Tetragonal CuAuIn2S4 from first principles

CuAuIn2S4 was derived from CuAlS2 (I-42d) by replacing 50% of the Cu by Au in an ordered pattern, then replacing Al by In.

How was it computed?
Our DFT code relaxed the cell in r2SCAN, with our DFT code's soft PAW datasets, plane waves to 500 eV, Gaussian smearing of 0.02 eV. That geometry also served for the hybrid HSE06 (our DFT code).

Computing times, on virtual CPUs of a shared AMD EPYC server
Method | k-points | One run
r2SCAN (our DFT code) | 6×6×6 | 82 s on 1 CPU
r2SCAN (VASP) | 6×6×6 | not given
r2SCAN+rVV10 (VASP) | 6×6×6 | not given
HLE17 (VASP) | 6×6×6 | not given
HSE06 (our DFT code) | 4×4×4 | 80 s on 2 CPUs
M06-2X (VASP) | 4×4×4 | not given
One run is the wall time to compute the 8-atom cell from scratch, at fixed geometry with those k-points, plus any analysis of its bands, orbitals and charges, which differs between methods.

A machine-learned potential finds that this structure, once disturbed, distorts and gains at least 10 meV per atom. The formation energy's elemental references include the S8 molecule.

Where are the atoms?
The crystal is tetragonal (I-4). Its primitive cell in JSON:
{"lattice_angstrom": [[-2.8188, 2.8188, 5.6934], [2.8188, -2.8188, 5.6934], [2.8188, 2.8188, -5.6934]], "species": ["In", "In", "S", "S", "S", "S", "Au", "Cu"], "fractional": [[0.25, 0.75, 0.5], [0.5, 0.5, 0.0], [0.6448, 0.6488, 0.5289], [0.3512, 0.8802, 0.996], [0.1198, 0.1159, 0.4711], [0.8841, 0.3552, 0.004], [0.75, 0.25, 0.5], [0.0, 0.0, 0.0]]}

What is known of its stability?
At 0 K, PBEsol in the program VASP finds a vibration that is very soft or unstable.

What does the calculation predict?
Band gap (eV): r2SCAN gives 0.07, HSE06 gives 0.82
Formation energy (eV/atom): r2SCAN gives −0.534
Volume per atom (Å³): r2SCAN gives 22.62

The r2SCAN gap is so narrow that the bands may be crossed or inverted. M06-2X typically makes a semiconductor's gap 2.3 eV too wide. The hybrid M06-2X in the program VASP disagrees on the band gap, giving 3.54 eV. PBEsol in the program VASP disagrees on the formation energy, giving −0.400 eV/atom.